Relaxed structures from a DFT study of interstitial Zn in GeAsSe (Pnna)

They can include metastable forms and reference structures, such as a clean host or a free molecule. Learned potentials proposed many of the starting structures, and made any amorphous part.

A periodic cell (As16Ge16Se16Zn, charge +2), relaxed in r2SCAN+rVV10:
49
Lattice="10.1717 0 0 0 10.1885 0 0 0 11.9088" pbc="T T T"
Zn 3.794 10.187 0.324
Se 7.232 1.596 1.347
Se 0.437 8.56 1.322
Se 5.404 8.664 1.333
Se 2.231 1.524 1.377
As 2.962 5.915 1.549
As 8.075 5.904 1.508
As 4.713 4.196 1.583
As 9.807 4.186 1.562
Ge 6.385 0.038 2.897
Ge 1.249 10.114 2.899
Ge 8.665 2.558 2.998
Ge 3.986 7.587 3.037
Ge 9.153 7.586 2.95
Ge 3.668 2.566 3.09
Ge 6.404 5.08 3.147
Ge 1.274 5.084 3.169
As 9.733 0.865 4.425
As 8.039 9.232 4.412
As 4.688 0.848 4.502
As 2.926 9.259 4.489
Se 2.134 3.455 4.65
Se 5.545 6.739 4.601
Se 7.286 3.525 4.681
Se 0.365 6.664 4.662
Se 7.971 6.676 7.249
Se 4.704 3.516 7.264
Se 9.789 3.516 7.271
Se 2.887 6.693 7.253
As 2.058 0.919 7.405
As 5.58 9.331 7.405
As 7.291 0.933 7.502
As 0.34 9.317 7.485
Ge 3.788 5.106 8.762
Ge 8.876 5.105 8.752
Ge 3.809 0.018 8.856
Ge 1.03 2.568 8.941
Ge 6.185 2.614 8.89
Ge 1.41 7.617 8.868
Ge 6.576 7.651 8.914
Ge 8.892 0.014 9.138
As 5.463 5.984 10.341
Se 4.508 1.668 10.448
As 2.105 4.266 10.375
As 7.205 4.259 10.39
As 0.361 5.991 10.364
Se 3.091 8.553 10.427
Se 9.828 1.585 10.623
Se 7.946 8.624 10.604

A periodic cell (As16Ge16Se16Zn), relaxed in r2SCAN+rVV10:
49
Lattice="10.1717 0 0 0 10.1885 0 0 0 11.9088" pbc="T T T"
Zn 3.758 10.116 0.341
As 9.691 4.319 1.217
Se 7.089 1.588 1.327
Se 2.181 1.452 1.436
As 7.957 6.029 1.417
Se 0.393 8.63 1.367
Se 5.415 8.642 1.411
As 3.043 5.904 1.49
As 4.722 4.106 1.573
Ge 8.856 2.462 2.826
Ge 6.374 0.061 2.948
Ge 1.18 5.071 2.896
Ge 9.079 7.606 2.923
Ge 3.62 2.528 3.096
Ge 6.445 5.021 3.094
Ge 3.989 7.537 3.068
Ge 1.199 10.084 3.062
Se 1.988 3.485 4.503
Se 0.318 6.562 4.528
As 2.952 9.204 4.539
As 7.994 9.188 4.46
As 4.662 0.853 4.551
Se 7.435 3.494 4.554
Se 5.505 6.597 4.608
As 9.688 0.776 4.653
As 0.393 9.454 7.18
Se 4.726 3.62 7.314
As 2.138 0.994 7.366
As 7.265 1 7.447
Se 9.818 3.58 7.4
Se 8.107 6.637 7.37
Se 2.737 6.734 7.386
As 5.602 9.336 7.375
Ge 3.832 0.007 8.845
Ge 3.747 5.177 8.825
Ge 8.972 0.041 8.936
Ge 6.183 2.644 8.905
Ge 6.63 7.69 8.906
Ge 1.11 2.562 8.97
Ge 8.958 5.109 8.995
Ge 1.185 7.748 9.008
As 5.46 6.084 10.363
Se 4.562 1.633 10.45
As 2.195 4.177 10.469
As 7.126 4.284 10.457
Se 3.18 8.559 10.455
Se 8.052 8.696 10.513
Se 9.894 1.494 10.569
As 0.444 5.876 10.652

A periodic cell (As16Ge16Se16Zn, charge -2), relaxed in r2SCAN+rVV10:
49
Lattice="10.1717 0 0 0 10.1885 0 0 0 11.9088" pbc="T T T"
Zn 1.738 3.464 0.599
Se 7.013 1.62 1.317
As 9.577 4.434 1.26
Se 0.339 8.593 1.446
Se 5.255 8.665 1.425
Se 2.412 1.192 1.465
As 7.735 6.234 1.452
As 2.882 5.85 1.573
As 4.607 4.125 1.658
Ge 8.877 2.437 2.719
Ge 6.268 0.039 2.892
Ge 1.043 5.095 2.976
Ge 8.96 7.644 2.98
Ge 3.543 2.482 3.15
Ge 6.38 5.07 3.121
Ge 3.943 7.575 3.089
Ge 1.199 10.063 3.109
Se 1.881 3.454 4.532
Se 7.511 3.525 4.487
As 7.918 9.268 4.465
As 4.645 0.849 4.599
Se 0.176 6.602 4.627
As 2.935 9.203 4.631
As 9.664 0.785 4.668
Se 5.417 6.578 4.685
Se 4.879 3.67 7.152
Se 2.946 6.884 7.203
As 0.442 9.465 7.218
Se 9.793 3.62 7.256
Se 8.094 6.755 7.335
As 2.202 0.979 7.403
As 7.277 0.978 7.462
As 5.562 9.368 7.479
Ge 3.919 5.277 8.603
Ge 1.089 2.611 8.828
Ge 6.181 2.661 8.873
Ge 8.992 5.175 8.864
Ge 1.432 7.79 8.928
Ge 3.846 0.072 9.034
Ge 9.005 0.064 8.961
Ge 6.668 7.745 8.96
As 2.257 4.262 10.186
As 5.506 6.083 10.326
As 7.216 4.322 10.371
Se 4.732 1.708 10.507
Se 9.858 1.671 10.51
As 0.528 5.968 10.454
Se 3.013 8.699 10.577
Se 8.124 8.721 10.564

A periodic cell (As16Ge16Se16Zn, charge +1, atomic moments summing to 0.6 μB), relaxed in r2SCAN+rVV10:
49
Lattice="10.1717 0 0 0 10.1885 0 0 0 11.9088" pbc="T T T"
Zn 3.782 10.153 0.317
Se 7.149 1.598 1.349
Se 0.434 8.577 1.337
Se 2.228 1.492 1.381
As 9.756 4.242 1.408
Se 5.4 8.658 1.364
As 2.99 5.917 1.522
As 8.024 5.96 1.459
As 4.71 4.167 1.579
Ge 6.378 0.035 2.932
Ge 8.707 2.551 2.924
Ge 9.118 7.606 2.937
Ge 1.236 10.108 2.946
Ge 1.224 5.085 3.049
Ge 3.646 2.549 3.091
Ge 6.413 5.069 3.121
Ge 3.987 7.568 3.055
As 8.04 9.236 4.445
As 4.665 0.842 4.529
As 9.716 0.862 4.467
As 2.92 9.232 4.513
Se 2.046 3.459 4.573
Se 7.351 3.547 4.644
Se 0.332 6.618 4.608
Se 5.532 6.686 4.614
Se 9.797 3.526 7.332
Se 4.73 3.569 7.269
Se 2.81 6.692 7.297
Se 8.032 6.65 7.308
As 2.08 0.932 7.376
As 5.612 9.343 7.396
As 0.343 9.357 7.37
As 7.309 0.968 7.484
Ge 3.824 0.02 8.84
Ge 3.777 5.133 8.782
Ge 6.19 2.631 8.895
Ge 8.916 5.096 8.862
Ge 1.332 7.668 8.936
Ge 6.602 7.665 8.92
Ge 1.066 2.543 8.957
Ge 8.925 0.01 9.079
Se 4.528 1.661 10.443
As 2.151 4.214 10.411
As 7.172 4.274 10.43
As 5.46 6.021 10.353
Se 3.158 8.561 10.442
As 0.403 5.921 10.485
Se 9.861 1.535 10.62
Se 7.988 8.641 10.593

A periodic cell (As16Ge16Se16Zn, charge -1, atomic moments summing to 0.6 μB), relaxed in r2SCAN+rVV10:
49
Lattice="10.1717 0 0 0 10.1885 0 0 0 11.9088" pbc="T T T"
Zn 3.72 10.12 0.342
As 9.685 4.321 1.219
Se 2.173 1.464 1.436
Se 7.029 1.607 1.356
As 4.656 4.262 1.409
As 2.961 6.028 1.448
As 7.974 6.064 1.372
Se 0.355 8.671 1.365
Se 5.402 8.689 1.445
Ge 8.822 2.48 2.819
Ge 1.187 5.086 2.883
Ge 9.063 7.623 2.917
Ge 6.327 0.097 3.029
Ge 3.734 2.561 3.046
Ge 6.396 5.051 2.976
Ge 3.966 7.564 3.066
Ge 1.191 10.111 3.067
Se 2.035 3.507 4.449
Se 7.366 3.54 4.495
Se 0.286 6.559 4.516
As 8.003 9.206 4.469
Se 5.488 6.574 4.567
As 2.918 9.19 4.558
As 4.607 0.808 4.681
As 9.678 0.812 4.661
As 0.397 9.432 7.174
As 2.144 0.969 7.35
Se 4.768 3.645 7.341
As 5.641 9.341 7.308
As 7.288 0.994 7.425
Se 9.844 3.585 7.387
Se 8.07 6.614 7.42
Se 2.811 6.708 7.44
Ge 3.856 10.152 8.803
Ge 8.965 0.004 8.932
Ge 6.206 2.605 8.91
Ge 3.804 5.152 8.914
Ge 1.117 2.537 8.951
Ge 8.961 5.084 9.001
Ge 1.228 7.741 9.024
Ge 6.566 7.667 8.977
Se 4.567 1.597 10.421
As 2.184 4.139 10.474
As 7.199 4.18 10.491
As 5.52 5.969 10.51
Se 3.24 8.522 10.469
Se 8.088 8.668 10.537
Se 9.902 1.472 10.55
As 0.458 5.866 10.643

A periodic cell (As16Ge16Se16Zn, charge -2), relaxed in r2SCAN+rVV10:
49
Lattice="10.1717 0 0 0 10.1885 0 0 0 11.9088" pbc="T T T"
Zn 3.705 10.125 0.337
As 9.676 4.319 1.229
As 4.604 4.362 1.24
As 7.998 6.109 1.327
Se 0.308 8.764 1.342
Se 2.209 1.495 1.435
Se 6.97 1.622 1.402
As 2.9 6.122 1.404
Se 5.399 8.727 1.486
Ge 8.775 2.508 2.824
Ge 6.345 5.092 2.849
Ge 1.202 5.092 2.863
Ge 9.058 7.67 2.896
Ge 6.27 0.128 3.121
Ge 3.848 2.608 3.054
Ge 3.931 7.593 3.051
Ge 1.198 10.167 3.052
Se 2.034 3.525 4.427
Se 7.3 3.61 4.436
Se 0.28 6.58 4.473
Se 5.451 6.55 4.513
As 8.02 9.24 4.478
As 2.861 9.169 4.571
As 9.678 0.868 4.654
As 4.545 0.756 4.821
As 5.67 9.342 7.203
As 0.389 9.384 7.169
As 2.133 0.918 7.352
As 7.316 0.974 7.413
Se 9.857 3.589 7.383
Se 4.802 3.667 7.378
Se 8.056 6.608 7.446
Se 2.874 6.68 7.508
Ge 3.894 10.096 8.757
Ge 1.119 2.511 8.93
Ge 6.235 2.568 8.906
Ge 8.96 10.139 8.938
Ge 3.851 5.121 9.014
Ge 8.952 5.077 9.001
Ge 6.482 7.645 9.024
Ge 1.275 7.738 9.062
Se 4.587 1.556 10.387
Se 9.916 1.442 10.532
As 2.172 4.085 10.485
As 7.263 4.081 10.515
Se 3.325 8.478 10.494
As 0.473 5.847 10.627
Se 8.118 8.627 10.56
As 5.563 5.854 10.671

A periodic cell (As16Ge16Se16Zn, charge +2), relaxed in HSE06:
49
Lattice="10.1717 0 0 0 10.1885 0 0 0 11.9088" pbc="T T T"
Zn 3.794 10.185 0.311
Se 0.444 8.552 1.325
Se 5.406 8.659 1.342
Se 2.225 1.518 1.392
Se 7.224 1.597 1.358
As 8.087 5.892 1.525
As 4.714 4.185 1.6
As 9.806 4.176 1.577
As 2.975 5.903 1.566
Ge 6.384 0.034 2.892
Ge 9.167 7.582 2.944
Ge 1.252 10.101 2.897
Ge 8.657 2.548 3.001
Ge 3.993 7.585 3.033
Ge 3.661 2.554 3.091
Ge 6.407 5.076 3.147
Ge 1.278 5.079 3.167
As 9.733 0.85 4.41
As 8.044 9.229 4.393
As 4.685 0.833 4.49
As 2.934 9.257 4.477
Se 2.126 3.443 4.636
Se 0.383 6.674 4.642
Se 5.557 6.747 4.582
Se 7.274 3.51 4.667
Se 4.69 3.494 7.294
Se 9.766 3.507 7.291
Se 2.897 6.713 7.275
Se 7.989 6.69 7.265
As 2.05 0.928 7.419
As 5.583 9.343 7.413
As 7.285 0.936 7.517
As 0.344 9.334 7.5
Ge 3.787 5.11 8.761
Ge 8.872 5.109 8.759
Ge 3.807 0.026 8.853
Ge 1.015 2.573 8.946
Ge 6.181 2.613 8.905
Ge 1.41 7.625 8.869
Ge 6.586 7.663 8.909
Ge 8.892 0.024 9.141
As 5.463 6 10.323
Se 4.49 1.68 10.434
As 2.095 4.277 10.355
As 7.192 4.277 10.382
As 0.36 5.997 10.354
Se 3.106 8.545 10.401
Se 9.815 1.599 10.618
Se 7.96 8.62 10.589

A periodic cell (As16Ge16Se16Zn, charge +1, net moment 1 μB), relaxed in HSE06:
49
Lattice="10.1717 0 0 0 10.1885 0 0 0 11.9088" pbc="T T T"
Zn 3.792 10.157 0.3
Se 0.436 8.57 1.347
Se 2.224 1.483 1.406
Se 7.154 1.595 1.366
As 9.761 4.237 1.432
Se 5.402 8.658 1.382
As 3.002 5.908 1.542
As 8.035 5.949 1.478
As 4.71 4.159 1.597
Ge 6.377 0.035 2.93
Ge 8.713 2.535 2.93
Ge 9.133 7.597 2.937
Ge 1.237 10.095 2.951
Ge 3.644 2.537 3.092
Ge 1.235 5.079 3.057
Ge 6.415 5.068 3.122
Ge 3.987 7.575 3.051
As 8.047 9.233 4.426
As 4.665 0.832 4.519
As 9.722 0.843 4.473
As 2.931 9.24 4.505
Se 2.054 3.45 4.566
Se 7.333 3.521 4.617
Se 0.355 6.63 4.593
Se 5.539 6.701 4.588
Se 4.712 3.542 7.302
Se 9.774 3.518 7.349
Se 2.82 6.723 7.335
Se 8.049 6.67 7.324
As 2.073 0.943 7.393
As 0.347 9.377 7.362
As 5.602 9.351 7.405
As 7.297 0.958 7.49
Ge 3.816 0.024 8.843
Ge 3.77 5.132 8.781
Ge 6.189 2.624 8.9
Ge 8.905 5.098 8.864
Ge 1.317 7.68 8.942
Ge 6.608 7.678 8.912
Ge 1.054 2.554 8.958
Ge 8.93 0.019 9.064
As 5.458 6.033 10.328
Se 4.513 1.676 10.418
As 2.138 4.223 10.396
As 7.156 4.281 10.413
Se 3.167 8.558 10.42
As 0.389 5.915 10.477
Se 9.845 1.55 10.6
Se 8.012 8.636 10.561

A periodic cell (As16Ge16Se16Zn), relaxed in HSE06:
49
Lattice="10.1717 0 0 0 10.1885 0 0 0 11.9088" pbc="T T T"
Zn 3.756 10.117 0.329
As 9.697 4.322 1.231
Se 7.085 1.598 1.338
As 7.969 6.019 1.436
Se 0.403 8.628 1.403
Se 5.407 8.664 1.426
Se 2.186 1.43 1.464
As 3.047 5.904 1.506
As 4.717 4.114 1.582
Ge 8.869 2.453 2.821
Ge 6.38 0.072 2.946
Ge 1.186 5.07 2.904
Ge 9.091 7.598 2.937
Ge 3.623 2.523 3.091
Ge 6.452 5.007 3.094
Ge 4.009 7.539 3.07
Ge 1.21 10.077 3.084
As 4.661 0.843 4.539
Se 1.978 3.468 4.483
Se 7.434 3.466 4.533
Se 0.343 6.57 4.525
As 2.976 9.202 4.542
As 7.989 9.183 4.455
Se 5.537 6.602 4.588
As 9.688 0.755 4.671
As 0.402 9.469 7.161
Se 4.692 3.607 7.33
As 2.134 1.007 7.36
Se 9.8 3.577 7.4
Se 8.133 6.644 7.377
Se 2.738 6.77 7.428
As 5.6 9.347 7.398
As 7.247 1.003 7.458
Ge 3.81 0.008 8.844
Ge 3.74 5.183 8.827
Ge 8.972 0.036 8.911
Ge 6.16 2.648 8.908
Ge 6.644 7.686 8.895
Ge 1.097 2.565 8.959
Ge 8.956 5.106 8.992
Ge 1.16 7.763 9.026
As 5.465 6.085 10.342
Se 4.526 1.642 10.423
As 7.123 4.291 10.443
Se 3.184 8.561 10.44
Se 9.867 1.499 10.533
As 2.185 4.181 10.454
Se 8.083 8.681 10.48
As 0.437 5.866 10.651

A periodic cell (As16Ge16Se16Zn, charge -2), relaxed in HSE06:
49
Lattice="10.1717 0 0 0 10.1885 0 0 0 11.9088" pbc="T T T"
Zn 1.728 3.443 0.61
Se 7.018 1.642 1.332
As 9.563 4.477 1.267
Se 5.284 8.681 1.426
Se 2.423 1.148 1.491
As 7.731 6.252 1.466
Se 0.376 8.569 1.503
As 2.886 5.851 1.6
As 4.602 4.123 1.673
Ge 8.894 2.448 2.715
Ge 6.284 0.056 2.883
Ge 1.046 5.085 2.982
Ge 8.973 7.645 3.002
Ge 3.533 2.478 3.143
Ge 6.385 5.062 3.116
Ge 3.977 7.584 3.075
Ge 1.217 10.044 3.151
Se 1.849 3.423 4.509
Se 7.533 3.532 4.47
As 7.912 9.274 4.465
As 4.65 0.846 4.583
Se 0.175 6.586 4.629
As 2.979 9.195 4.635
As 9.66 0.778 4.682
Se 5.433 6.585 4.668
Se 4.851 3.659 7.187
Se 2.947 6.911 7.236
As 0.448 9.466 7.194
Se 9.755 3.627 7.257
Se 8.101 6.766 7.337
As 2.212 0.971 7.396
As 7.258 0.998 7.462
As 5.563 9.394 7.49
Ge 3.909 5.288 8.611
Ge 1.065 2.608 8.794
Ge 8.999 0.06 8.926
Ge 6.163 2.664 8.892
Ge 8.977 5.183 8.863
Ge 1.418 7.798 8.945
Ge 6.666 7.753 8.945
Ge 3.831 0.06 9.039
As 2.238 4.253 10.149
As 5.497 6.101 10.313
As 7.2 4.343 10.359
Se 4.713 1.696 10.499
Se 9.844 1.667 10.461
As 0.521 5.951 10.454
Se 8.151 8.711 10.524
Se 3.04 8.665 10.564

A periodic cell (As16Ge16Se16Zn, charge -1, net moment 1 μB), relaxed in HSE06:
49
Lattice="10.1717 0 0 0 10.1885 0 0 0 11.9088" pbc="T T T"
Zn 3.721 10.117 0.327
As 9.691 4.313 1.242
Se 7.011 1.615 1.378
As 4.655 4.265 1.401
As 7.991 6.05 1.393
Se 0.361 8.681 1.398
Se 2.186 1.441 1.452
As 2.97 6.024 1.451
Se 5.392 8.709 1.469
Ge 8.816 2.469 2.821
Ge 1.202 5.081 2.885
Ge 9.076 7.621 2.929
Ge 6.32 0.106 3.039
Ge 3.754 2.54 3.032
Ge 6.393 5.04 2.968
Ge 3.968 7.57 3.063
Ge 1.213 10.112 3.082
Se 2.04 3.48 4.416
Se 7.353 3.524 4.473
Se 0.313 6.562 4.504
Se 5.508 6.584 4.537
As 7.992 9.201 4.467
As 2.931 9.184 4.569
As 4.604 0.795 4.69
As 9.679 0.791 4.668
As 0.409 9.443 7.15
As 5.634 9.337 7.317
As 2.139 0.979 7.351
As 7.271 0.986 7.441
Se 4.737 3.637 7.362
Se 9.826 3.585 7.401
Se 8.087 6.625 7.428
Se 2.809 6.746 7.489
Ge 3.845 10.156 8.796
Ge 1.108 2.541 8.947
Ge 6.191 2.614 8.91
Ge 3.792 5.159 8.92
Ge 8.976 10.186 8.907
Ge 8.957 5.092 9.005
Ge 6.581 7.673 8.971
Ge 1.204 7.762 9.049
Se 4.542 1.604 10.392
Se 3.253 8.527 10.442
Se 9.881 1.474 10.519
As 2.176 4.14 10.47
As 7.188 4.197 10.481
As 5.518 5.98 10.489
Se 8.128 8.657 10.506
As 0.455 5.856 10.646

A periodic cell (As16Ge16Se16Zn, charge -2), relaxed in HSE06:
49
Lattice="10.1717 0 0 0 10.1885 0 0 0 11.9088" pbc="T T T"
Zn 3.707 10.122 0.318
As 9.676 4.305 1.245
As 4.61 4.374 1.221
As 8.017 6.087 1.347
Se 6.951 1.616 1.426
As 2.906 6.114 1.398
Se 0.32 8.769 1.384
Se 2.227 1.464 1.456
Se 5.386 8.752 1.511
Ge 8.769 2.493 2.828
Ge 6.346 5.075 2.838
Ge 1.214 5.083 2.854
Ge 9.075 7.656 2.909
Ge 3.893 2.582 3.026
Ge 3.933 7.59 3.048
Ge 6.262 0.132 3.14
Ge 1.225 10.162 3.076
Se 2.048 3.487 4.367
Se 7.29 3.599 4.417
Se 0.31 6.572 4.461
Se 5.476 6.557 4.482
As 8.013 9.225 4.475
As 2.875 9.149 4.585
As 9.681 0.838 4.663
As 4.541 0.742 4.837
As 0.401 9.405 7.14
As 5.663 9.35 7.199
As 2.129 0.938 7.348
As 7.302 0.981 7.423
Se 9.84 3.596 7.407
Se 4.777 3.686 7.4
Se 8.07 6.621 7.464
Se 2.867 6.717 7.566
Ge 3.884 10.103 8.741
Ge 1.106 2.511 8.935
Ge 6.219 2.588 8.907
Ge 8.964 10.126 8.907
Ge 3.834 5.134 9.034
Ge 8.95 5.092 9.016
Ge 6.482 7.655 9.016
Ge 1.244 7.768 9.088
Se 4.561 1.561 10.352
Se 9.891 1.427 10.502
As 2.155 4.09 10.489
As 7.252 4.108 10.51
Se 3.332 8.494 10.455
Se 8.146 8.614 10.525
As 0.467 5.845 10.642
As 5.559 5.872 10.662

A periodic cell (As16Ge16Se16Zn, charge +2), relaxed in DD-RSH-CAM:
49
Lattice="10.1717 0 0 0 10.1885 0 0 0 11.9088" pbc="T T T"
Zn 3.794 10.184 0.306
Se 0.44 8.556 1.323
Se 2.213 1.526 1.404
Se 7.223 1.592 1.359
Se 5.412 8.647 1.352
As 8.088 5.891 1.52
As 4.716 4.179 1.599
As 9.809 4.172 1.573
As 2.979 5.903 1.563
Ge 6.383 0.031 2.895
Ge 9.166 7.583 2.944
Ge 1.248 10.1 2.901
Ge 8.657 2.544 3.002
Ge 3.992 7.584 3.039
Ge 3.659 2.552 3.096
Ge 6.409 5.077 3.149
Ge 1.28 5.079 3.167
As 9.736 0.852 4.422
As 8.045 9.231 4.398
As 4.688 0.834 4.499
As 2.935 9.261 4.483
Se 2.127 3.446 4.641
Se 0.384 6.676 4.64
Se 5.557 6.745 4.587
Se 7.274 3.508 4.665
Se 4.693 3.491 7.295
Se 9.764 3.505 7.293
Se 2.895 6.712 7.274
Se 7.991 6.692 7.268
As 2.048 0.929 7.413
As 5.581 9.341 7.401
As 7.287 0.932 7.51
As 0.339 9.335 7.489
Ge 3.809 0.028 8.846
Ge 3.787 5.109 8.758
Ge 8.87 5.108 8.762
Ge 1.016 2.573 8.947
Ge 6.188 2.614 8.903
Ge 1.405 7.625 8.863
Ge 6.587 7.667 8.907
Ge 8.895 0.026 9.141
As 5.459 6.005 10.325
Se 4.49 1.688 10.42
As 2.094 4.279 10.359
As 7.19 4.279 10.39
As 0.357 6.001 10.359
Se 3.108 8.538 10.382
Se 9.816 1.602 10.621
Se 7.965 8.619 10.586

A periodic cell (As16Ge16Se16Zn, charge +1, net moment 1 μB), relaxed in DD-RSH-CAM:
49
Lattice="10.1717 0 0 0 10.1885 0 0 0 11.9088" pbc="T T T"
Zn 3.793 10.158 0.3
Se 0.437 8.575 1.347
Se 2.209 1.495 1.414
Se 7.153 1.593 1.367
As 9.761 4.233 1.427
Se 5.415 8.645 1.389
As 3.002 5.909 1.535
As 8.036 5.949 1.47
As 4.71 4.157 1.592
Ge 6.378 0.033 2.935
Ge 8.712 2.534 2.932
Ge 9.135 7.597 2.937
Ge 1.234 10.099 2.956
Ge 3.64 2.54 3.096
Ge 1.236 5.078 3.057
Ge 6.415 5.068 3.121
Ge 3.991 7.57 3.054
As 8.044 9.228 4.435
As 4.664 0.832 4.526
As 9.717 0.843 4.484
As 2.929 9.237 4.511
Se 2.054 3.455 4.574
Se 7.333 3.521 4.618
Se 0.356 6.63 4.595
Se 5.54 6.696 4.595
Se 4.712 3.547 7.295
Se 9.774 3.52 7.349
Se 2.819 6.718 7.328
Se 8.048 6.669 7.321
As 2.074 0.946 7.386
As 0.349 9.376 7.356
As 5.604 9.351 7.396
As 7.3 0.96 7.48
Ge 3.817 0.024 8.837
Ge 3.77 5.132 8.78
Ge 6.19 2.628 8.892
Ge 8.904 5.1 8.865
Ge 1.317 7.676 8.934
Ge 6.61 7.678 8.912
Ge 1.053 2.555 8.959
Ge 8.931 0.019 9.064
As 5.458 6.034 10.334
Se 4.512 1.683 10.407
As 2.138 4.225 10.403
As 7.156 4.28 10.421
Se 3.166 8.549 10.406
As 0.391 5.921 10.482
Se 9.844 1.55 10.602
Se 8.016 8.634 10.562

A periodic cell (As16Ge16Se16Zn), relaxed in DD-RSH-CAM:
49
Lattice="10.1717 0 0 0 10.1885 0 0 0 11.9088" pbc="T T T"
Zn 3.762 10.123 0.331
As 9.695 4.315 1.231
Se 7.078 1.597 1.338
As 7.97 6.019 1.43
Se 0.403 8.634 1.403
Se 5.424 8.648 1.437
Se 2.167 1.447 1.473
As 3.047 5.905 1.502
As 4.716 4.111 1.578
Ge 8.866 2.448 2.82
Ge 1.186 5.068 2.907
Ge 9.093 7.598 2.937
Ge 6.381 0.07 2.951
Ge 3.617 2.527 3.096
Ge 6.453 5.005 3.093
Ge 4.014 7.534 3.076
Ge 1.205 10.083 3.088
As 4.66 0.845 4.547
Se 1.978 3.473 4.494
Se 7.435 3.464 4.533
Se 0.343 6.57 4.528
As 2.974 9.201 4.548
As 7.989 9.18 4.464
Se 5.54 6.594 4.597
As 9.685 0.759 4.681
As 0.402 9.466 7.157
Se 4.692 3.615 7.321
As 2.134 1.007 7.355
As 7.252 1.004 7.449
Se 9.8 3.578 7.399
Se 8.132 6.644 7.374
Se 2.735 6.764 7.418
As 5.603 9.345 7.388
Ge 3.811 0.005 8.838
Ge 3.739 5.185 8.825
Ge 8.973 0.034 8.913
Ge 6.161 2.654 8.897
Ge 6.646 7.686 8.895
Ge 1.096 2.565 8.961
Ge 8.956 5.109 8.991
Ge 1.163 7.761 9.019
As 5.464 6.087 10.347
Se 4.525 1.651 10.408
As 7.122 4.29 10.449
Se 3.186 8.55 10.428
Se 9.866 1.498 10.535
As 2.184 4.184 10.459
Se 8.088 8.677 10.483
As 0.44 5.874 10.652

A periodic cell (As16Ge16Se16Zn, charge -2), relaxed in DD-RSH-CAM:
49
Lattice="10.1717 0 0 0 10.1885 0 0 0 11.9088" pbc="T T T"
Zn 1.724 3.421 0.607
Se 7.013 1.651 1.334
As 9.55 4.479 1.273
Se 5.284 8.685 1.426
Se 2.452 1.121 1.494
As 7.72 6.265 1.459
Se 0.38 8.567 1.502
As 2.881 5.851 1.598
As 4.601 4.124 1.669
Ge 8.89 2.449 2.717
Ge 6.283 0.06 2.885
Ge 1.044 5.084 2.985
Ge 8.975 7.646 3.002
Ge 3.537 2.477 3.146
Ge 6.386 5.059 3.114
Ge 3.978 7.585 3.075
Ge 1.221 10.041 3.151
Se 1.849 3.42 4.512
Se 7.534 3.532 4.475
As 7.911 9.275 4.469
As 4.653 0.847 4.596
Se 0.171 6.585 4.634
As 2.981 9.194 4.644
As 9.659 0.783 4.68
Se 5.435 6.583 4.668
Se 9.748 3.631 7.249
Se 4.853 3.662 7.184
Se 2.946 6.914 7.233
As 0.444 9.456 7.188
Se 8.096 6.767 7.334
As 2.207 0.965 7.395
As 7.259 0.998 7.458
As 5.564 9.39 7.482
Ge 3.914 5.294 8.606
Ge 1.058 2.61 8.785
Ge 9.001 0.057 8.926
Ge 6.161 2.665 8.893
Ge 8.975 5.186 8.862
Ge 1.426 7.803 8.946
Ge 6.668 7.753 8.949
Ge 3.836 0.059 9.039
As 2.24 4.256 10.134
As 5.493 6.103 10.322
As 7.199 4.344 10.368
Se 4.71 1.697 10.502
Se 9.841 1.671 10.459
As 0.526 5.954 10.451
Se 8.155 8.71 10.529
Se 3.047 8.665 10.568

A periodic cell (As16Ge16Se16Zn, charge -1, net moment 1 μB), relaxed in DD-RSH-CAM:
49
Lattice="10.1717 0 0 0 10.1885 0 0 0 11.9088" pbc="T T T"
Zn 3.726 10.122 0.329
As 9.689 4.307 1.241
Se 7.004 1.617 1.376
As 4.653 4.257 1.399
As 2.971 6.022 1.448
As 7.992 6.049 1.388
Se 0.363 8.686 1.399
Se 2.167 1.458 1.458
Se 5.408 8.697 1.477
Ge 8.813 2.465 2.82
Ge 1.201 5.078 2.887
Ge 9.079 7.621 2.929
Ge 6.321 0.107 3.042
Ge 3.745 2.543 3.035
Ge 6.395 5.036 2.968
Ge 3.974 7.565 3.068
Ge 1.208 10.119 3.086
Se 2.038 3.484 4.427
Se 7.355 3.521 4.474
Se 0.314 6.562 4.507
Se 5.51 6.575 4.544
As 7.992 9.199 4.474
As 2.929 9.183 4.572
As 4.601 0.8 4.692
As 9.675 0.795 4.677
As 0.409 9.438 7.147
As 2.139 0.979 7.348
As 5.638 9.335 7.307
As 7.275 0.987 7.433
Se 4.737 3.644 7.354
Se 9.826 3.586 7.399
Se 8.085 6.626 7.426
Se 2.807 6.741 7.478
Ge 3.847 10.15 8.791
Ge 1.106 2.542 8.949
Ge 6.192 2.619 8.901
Ge 3.792 5.163 8.918
Ge 8.976 10.184 8.909
Ge 8.956 5.095 9.004
Ge 6.582 7.674 8.972
Ge 1.209 7.759 9.042
Se 4.541 1.61 10.379
Se 3.256 8.515 10.434
Se 9.88 1.474 10.522
As 2.176 4.144 10.474
As 7.188 4.196 10.486
As 5.519 5.981 10.495
Se 8.131 8.653 10.509
As 0.457 5.865 10.646

A periodic cell (As16Ge16Se16Zn, charge -2), relaxed in DD-RSH-CAM:
49
Lattice="10.1717 0 0 0 10.1885 0 0 0 11.9088" pbc="T T T"
Zn 3.711 10.129 0.321
As 9.675 4.298 1.243
As 4.61 4.365 1.221
As 8.019 6.086 1.343
Se 6.941 1.621 1.422
As 2.908 6.11 1.399
Se 0.322 8.776 1.385
Se 2.207 1.486 1.461
Se 5.401 8.74 1.518
Ge 8.767 2.486 2.825
Ge 6.348 5.071 2.841
Ge 1.213 5.078 2.858
Ge 9.078 7.658 2.91
Ge 3.881 2.586 3.031
Ge 6.263 0.134 3.14
Ge 3.94 7.586 3.053
Ge 1.221 10.173 3.078
Se 2.044 3.489 4.381
Se 7.295 3.594 4.419
Se 5.478 6.549 4.49
Se 0.31 6.571 4.464
As 8.012 9.224 4.481
As 2.874 9.15 4.586
As 9.677 0.842 4.673
As 4.537 0.749 4.836
As 0.4 9.399 7.138
As 5.667 9.345 7.193
As 2.129 0.935 7.346
As 7.304 0.979 7.418
Se 9.84 3.598 7.406
Se 4.777 3.692 7.391
Se 8.07 6.624 7.46
Se 2.865 6.715 7.553
Ge 3.885 10.095 8.739
Ge 1.103 2.51 8.935
Ge 6.219 2.593 8.898
Ge 8.965 10.122 8.911
Ge 3.834 5.139 9.028
Ge 8.95 5.096 9.014
Ge 6.486 7.654 9.017
Ge 1.25 7.768 9.082
Se 4.56 1.566 10.34
Se 9.889 1.427 10.505
As 2.155 4.094 10.491
As 7.251 4.109 10.513
Se 3.337 8.48 10.45
Se 8.15 8.608 10.531
As 0.47 5.854 10.642
As 5.559 5.875 10.664
